Relaxed structures: AgCuHgGeSe4

Biaxial strain was applied to AgCuHgGeSe4 in the (100) plane. Positive strain is tensile. The atoms and the rest of the lattice relaxed, so that the only stress is the imposed one.

AgCuHgGeSe4 (I-4), relaxed in N12 (VASP):
{"group": "I-4", "cell": {"a": 5.894, "c": 11.346}, "sites": [["Ag", "2a", 0, 0, 0], ["Cu", "2b", 0, 0, 0.5], ["Ge", "2c", 0, 0.5, 0.25], ["Hg", "2d", 0, 0.5, 0.75], ["Se", "8g", 0.212, 0.2574, 0.3789]]}

AgCuHgGeSe4 (I-4), relaxed in HISS (our DFT code):
{"group": "I-4", "cell": {"a": 5.838, "c": 11.546}, "sites": [["Ag", "2a", 0, 0, 0], ["Cu", "2b", 0, 0, 0.5], ["Ge", "2c", 0, 0.5, 0.25], ["Hg", "2d", 0, 0.5, 0.75], ["Se", "8g", 0.2124, 0.2585, 0.3744]]}

AgCuHgGeSe4 (I-4), relaxed in LDA (SIESTA):
{"group": "I-4", "cell": {"a": 5.868, "c": 11.229}, "sites": [["Ag", "2a", 0, 0, 0], ["Cu", "2b", 0, 0, 0.5], ["Ge", "2c", 0, 0.5, 0.25], ["Hg", "2d", 0, 0.5, 0.75], ["Se", "8g", 0.218, 0.2532, 0.3811]]}

AgCuHgGeSe4 (I-4), -1% biaxial strain in the (100) plane, relaxed in r2SCAN (our DFT code):
{"group": "C2", "cell": {"a": 8.384, "b": 11.22, "c": 5.86, "beta": 134.31}, "sites": [["Ag", "2a", 0, 0.0024, 0], ["Cu", "2a", 0, 0.4983, 0], ["Ge", "2b", 0, 0.7504, 0.5], ["Hg", "2b", 0, 0.2492, 0.5], ["Se", "4c", 0.21, 0.6209, 0.4655], ["Se", "4c", 0.243, 0.879, 0.9554]]}

AgCuHgGeSe4 (I-4), -1% biaxial strain in the (100) plane, relaxed in PBEsol (our DFT code):
{"group": "C2", "cell": {"a": 8.317, "b": 11.127, "c": 5.813, "beta": 134.29}, "sites": [["Ag", "2a", 0, 0.0024, 0], ["Cu", "2a", 0, 0.4982, 0], ["Ge", "2b", 0, 0.7504, 0.5], ["Hg", "2b", 0, 0.2493, 0.5], ["Se", "4c", 0.2136, 0.6188, 0.4676], ["Se", "4c", 0.2444, 0.881, 0.9605]]}

AgCuHgGeSe4 (I-4), -1% biaxial strain in the (100) plane, relaxed in N12 (VASP):
{"group": "C2", "cell": {"a": 8.346, "b": 11.234, "c": 5.835, "beta": 134.33}, "sites": [["Ag", "2a", 0, 0.0017, 0], ["Cu", "2a", 0, 0.4987, 0], ["Ge", "2b", 0, 0.7503, 0.5], ["Hg", "2b", 0, 0.2495, 0.5], ["Se", "4c", 0.2112, 0.6207, 0.468], ["Se", "4c", 0.2419, 0.8793, 0.9549]]}

AgCuHgGeSe4 (I-4), -1% biaxial strain in the (100) plane, relaxed in HISS (our DFT code):
{"group": "C2", "cell": {"a": 8.264, "b": 11.429, "c": 5.78, "beta": 134.38}, "sites": [["Ag", "2a", 0, 0.001, 0], ["Cu", "2a", 0, 0.4992, 0], ["Ge", "2b", 0, 0.7502, 0.5], ["Hg", "2b", 0, 0.2496, 0.5], ["Se", "4c", 0.2119, 0.6252, 0.47], ["Se", "4c", 0.2412, 0.8748, 0.9541]]}

AgCuHgGeSe4 (I-4), -1% biaxial strain in the (100) plane, relaxed in LDA (SIESTA):
{"group": "C2", "cell": {"a": 8.316, "b": 11.118, "c": 5.809, "beta": 134.22}, "sites": [["Ag", "2a", 0, 0.0056, 0], ["Cu", "2a", 0, 0.4958, 0], ["Ge", "2b", 0, 0.7504, 0.5], ["Hg", "2b", 0, 0.2489, 0.5], ["Se", "4c", 0.215, 0.6185, 0.4659], ["Se", "4c", 0.2443, 0.8812, 0.9653]]}

AgCuHgGeSe4 (I-4), -0.5% biaxial strain in the (100) plane, relaxed in r2SCAN (our DFT code):
{"group": "C2", "cell": {"a": 8.377, "b": 11.276, "c": 5.89, "beta": 134.65}, "sites": [["Ag", "2a", 0, 0.0012, 0], ["Cu", "2a", 0, 0.4991, 0], ["Ge", "2b", 0, 0.7502, 0.5], ["Hg", "2b", 0, 0.2496, 0.5], ["Se", "4c", 0.2106, 0.6211, 0.4664], ["Se", "4c", 0.2434, 0.8788, 0.9551]]}

AgCuHgGeSe4 (I-4), -0.5% biaxial strain in the (100) plane, relaxed in PBEsol (our DFT code):
{"group": "C2", "cell": {"a": 8.311, "b": 11.183, "c": 5.842, "beta": 134.65}, "sites": [["Ag", "2a", 0, 0.0012, 0], ["Cu", "2a", 0, 0.4991, 0], ["Ge", "2b", 0, 0.7502, 0.5], ["Hg", "2b", 0, 0.2496, 0.5], ["Se", "4c", 0.2142, 0.6191, 0.4685], ["Se", "4c", 0.2448, 0.8809, 0.9603]]}

AgCuHgGeSe4 (I-4), -0.5% biaxial strain in the (100) plane, relaxed in N12 (VASP):
{"group": "C2", "cell": {"a": 8.34, "b": 11.291, "c": 5.864, "beta": 134.66}, "sites": [["Ag", "2a", 0, 0.0009, 0], ["Cu", "2a", 0, 0.4994, 0], ["Ge", "2b", 0, 0.7501, 0.5], ["Hg", "2b", 0, 0.2497, 0.5], ["Se", "4c", 0.2116, 0.6209, 0.4687], ["Se", "4c", 0.2422, 0.8791, 0.9547]]}

AgCuHgGeSe4 (I-4), -0.5% biaxial strain in the (100) plane, relaxed in HISS (our DFT code):
{"group": "C2", "cell": {"a": 8.259, "b": 11.487, "c": 5.809, "beta": 134.69}, "sites": [["Ag", "2a", 0, 0.9997, 0], ["Cu", "2a", 0, 0.5002, 0], ["Ge", "2b", 0, 0.2499, 0.5], ["Hg", "2b", 0, 0.7502, 0.5], ["Se", "4c", 0.2122, 0.3746, 0.9538], ["Se", "4c", 0.2415, 0.1254, 0.5289]]}

AgCuHgGeSe4 (I-4), -0.5% biaxial strain in the (100) plane, relaxed in LDA (SIESTA):
{"group": "C2", "cell": {"a": 8.307, "b": 11.175, "c": 5.839, "beta": 134.61}, "sites": [["Ag", "2a", 0, 0.0028, 0], ["Cu", "2a", 0, 0.4979, 0], ["Ge", "2b", 0, 0.7502, 0.5], ["Hg", "2b", 0, 0.2494, 0.5], ["Se", "4c", 0.2164, 0.6187, 0.4685], ["Se", "4c", 0.2455, 0.8811, 0.9651]]}

AgCuHgGeSe4 (I-4), +0.5% biaxial strain in the (100) plane, relaxed in r2SCAN (our DFT code):
{"group": "C2", "cell": {"a": 8.362, "b": 11.39, "c": 5.879, "beta": 134.65}, "sites": [["Ag", "2a", 0, 0.9989, 0], ["Cu", "2a", 0, 0.5008, 0], ["Ge", "2b", 0, 0.2498, 0.5], ["Hg", "2b", 0, 0.7504, 0.5], ["Se", "4c", 0.2106, 0.3786, 0.4664], ["Se", "4c", 0.2434, 0.1215, 0.9552]]}

AgCuHgGeSe4 (I-4), +0.5% biaxial strain in the (100) plane, relaxed in PBEsol (our DFT code):
{"group": "C2", "cell": {"a": 8.294, "b": 11.295, "c": 5.83, "beta": 134.65}, "sites": [["Ag", "2a", 0, 0.9991, 0], ["Cu", "2a", 0, 0.5007, 0], ["Ge", "2b", 0, 0.2498, 0.5], ["Hg", "2b", 0, 0.7503, 0.5], ["Se", "4c", 0.2143, 0.3806, 0.4686], ["Se", "4c", 0.245, 0.1194, 0.9603]]}

AgCuHgGeSe4 (I-4), +0.5% biaxial strain in the (100) plane, relaxed in N12 (VASP):
{"group": "C2", "cell": {"a": 8.327, "b": 11.405, "c": 5.855, "beta": 134.66}, "sites": [["Ag", "2a", 0, 0.999, 0], ["Cu", "2a", 0, 0.5007, 0], ["Ge", "2b", 0, 0.2499, 0.5], ["Hg", "2b", 0, 0.7503, 0.5], ["Se", "4c", 0.2116, 0.3788, 0.4686], ["Se", "4c", 0.2422, 0.1213, 0.9547]]}

AgCuHgGeSe4 (I-4), +0.5% biaxial strain in the (100) plane, relaxed in HISS (our DFT code):
{"group": "C2", "cell": {"a": 8.252, "b": 11.603, "c": 5.804, "beta": 134.68}, "sites": [["Ag", "2a", 0, 0, 0], ["Cu", "2a", 0, 0.5, 0], ["Ge", "2b", 0, 0.7501, 0.5], ["Hg", "2b", 0, 0.2498, 0.5], ["Se", "4c", 0.2124, 0.6259, 0.9537], ["Se", "4c", 0.2415, 0.8742, 0.5292]]}

AgCuHgGeSe4 (I-4), +0.5% biaxial strain in the (100) plane, relaxed in LDA (SIESTA):
{"group": "C2", "cell": {"a": 8.282, "b": 11.287, "c": 5.82, "beta": 134.6}, "sites": [["Ag", "2a", 0, 0.9971, 0], ["Cu", "2a", 0, 0.5022, 0], ["Ge", "2b", 0, 0.2498, 0.5], ["Hg", "2b", 0, 0.7506, 0.5], ["Se", "4c", 0.2164, 0.381, 0.4682], ["Se", "4c", 0.2455, 0.1192, 0.9652]]}

AgCuHgGeSe4 (I-4), +1% biaxial strain in the (100) plane, relaxed in r2SCAN (our DFT code):
{"group": "C2", "cell": {"a": 8.354, "b": 11.446, "c": 5.838, "beta": 134.3}, "sites": [["Ag", "2a", 0, 0.998, 0], ["Cu", "2a", 0, 0.5015, 0], ["Ge", "2b", 0, 0.2496, 0.5], ["Hg", "2b", 0, 0.7507, 0.5], ["Se", "4c", 0.2101, 0.3784, 0.4656], ["Se", "4c", 0.2432, 0.1217, 0.9553]]}

AgCuHgGeSe4 (I-4), +1% biaxial strain in the (100) plane, relaxed in PBEsol (our DFT code):
{"group": "C2", "cell": {"a": 8.286, "b": 11.351, "c": 5.79, "beta": 134.3}, "sites": [["Ag", "2a", 0, 0.9979, 0], ["Cu", "2a", 0, 0.5016, 0], ["Ge", "2b", 0, 0.2496, 0.5], ["Hg", "2b", 0, 0.7507, 0.5], ["Se", "4c", 0.2137, 0.3805, 0.4676], ["Se", "4c", 0.2446, 0.1196, 0.9605]]}

AgCuHgGeSe4 (I-4), +1% biaxial strain in the (100) plane, relaxed in N12 (VASP):
{"group": "C2", "cell": {"a": 8.321, "b": 11.461, "c": 5.817, "beta": 134.32}, "sites": [["Ag", "2a", 0, 0.9985, 0], ["Cu", "2a", 0, 0.5011, 0], ["Ge", "2b", 0, 0.2497, 0.5], ["Hg", "2b", 0, 0.7505, 0.5], ["Se", "4c", 0.2113, 0.3786, 0.4681], ["Se", "4c", 0.242, 0.1215, 0.9547]]}

AgCuHgGeSe4 (I-4), +1% biaxial strain in the (100) plane, relaxed in HISS (our DFT code):
{"group": "C2", "cell": {"a": 8.248, "b": 11.66, "c": 5.769, "beta": 134.36}, "sites": [["Ag", "2a", 0, 0.9992, 0], ["Cu", "2a", 0, 0.5006, 0], ["Ge", "2b", 0, 0.2498, 0.5], ["Hg", "2b", 0, 0.7503, 0.5], ["Se", "4c", 0.212, 0.3739, 0.4704], ["Se", "4c", 0.241, 0.1261, 0.9537]]}

AgCuHgGeSe4 (I-4), +1% biaxial strain in the (100) plane, relaxed in LDA (SIESTA):
{"group": "C2", "cell": {"a": 8.266, "b": 11.343, "c": 5.773, "beta": 134.19}, "sites": [["Ag", "2a", 0, 0.9944, 0], ["Cu", "2a", 0, 0.5042, 0], ["Ge", "2b", 0, 0.2496, 0.5], ["Hg", "2b", 0, 0.7511, 0.5], ["Se", "4c", 0.2149, 0.381, 0.4655], ["Se", "4c", 0.2444, 0.1194, 0.9656]]}

AgCuHgGeSe4 (I-4), +1% biaxial strain in the (100) plane, other dimensions held, relaxed in r2SCAN (our DFT code):
{"group": "C2", "cell": {"a": 8.413, "b": 11.446, "c": 5.919, "beta": 134.71}, "sites": [["Ag", "2a", 0, 0.0008, 0], ["Cu", "2a", 0, 0.4994, 0], ["Ge", "2b", 0, 0.7501, 0.5], ["Hg", "2b", 0, 0.2497, 0.5], ["Se", "4c", 0.2104, 0.6216, 0.9542], ["Se", "4c", 0.2434, 0.8784, 0.5322]]}

AgCuHgGeSe4 (I-4), +1% biaxial strain in the (100) plane, other dimensions held, relaxed in PBEsol (our DFT code):
{"group": "C2", "cell": {"a": 8.345, "b": 11.351, "c": 5.871, "beta": 134.71}, "sites": [["Ag", "2a", 0, 0.0007, 0], ["Cu", "2a", 0, 0.4994, 0], ["Ge", "2b", 0, 0.7501, 0.5], ["Hg", "2b", 0, 0.2497, 0.5], ["Se", "4c", 0.2141, 0.6195, 0.9595], ["Se", "4c", 0.2448, 0.8805, 0.5299]]}

AgCuHgGeSe4 (I-4), +1% biaxial strain in the (100) plane, other dimensions held, relaxed in N12 (VASP):
{"group": "C2", "cell": {"a": 8.377, "b": 11.461, "c": 5.894, "beta": 134.71}, "sites": [["Ag", "2a", 0, 0.0005, 0], ["Cu", "2a", 0, 0.4996, 0], ["Ge", "2b", 0, 0.7501, 0.5], ["Hg", "2b", 0, 0.2498, 0.5], ["Se", "4c", 0.2114, 0.6215, 0.9539], ["Se", "4c", 0.2421, 0.8785, 0.5302]]}

AgCuHgGeSe4 (I-4), +1% biaxial strain in the (100) plane, other dimensions held, relaxed in HISS (our DFT code):
{"group": "C2", "cell": {"a": 8.298, "b": 11.66, "c": 5.838, "beta": 134.71}, "sites": [["Ag", "2a", 0, 0.0004, 0], ["Cu", "2a", 0, 0.4997, 0], ["Ge", "2b", 0, 0.75, 0.5], ["Hg", "2b", 0, 0.2499, 0.5], ["Se", "4c", 0.212, 0.6262, 0.9531], ["Se", "4c", 0.2409, 0.8738, 0.5286]]}

AgCuHgGeSe4 (I-4), +1% biaxial strain in the (100) plane, other dimensions held, relaxed in LDA (SIESTA):
{"group": "C2", "cell": {"a": 8.34, "b": 11.343, "c": 5.868, "beta": 134.71}, "sites": [["Ag", "2a", 0, 0.0018, 0], ["Cu", "2a", 0, 0.4986, 0], ["Ge", "2b", 0, 0.7502, 0.5], ["Hg", "2b", 0, 0.2495, 0.5], ["Se", "4c", 0.2169, 0.6192, 0.9644], ["Se", "4c", 0.2461, 0.8808, 0.5271]]}
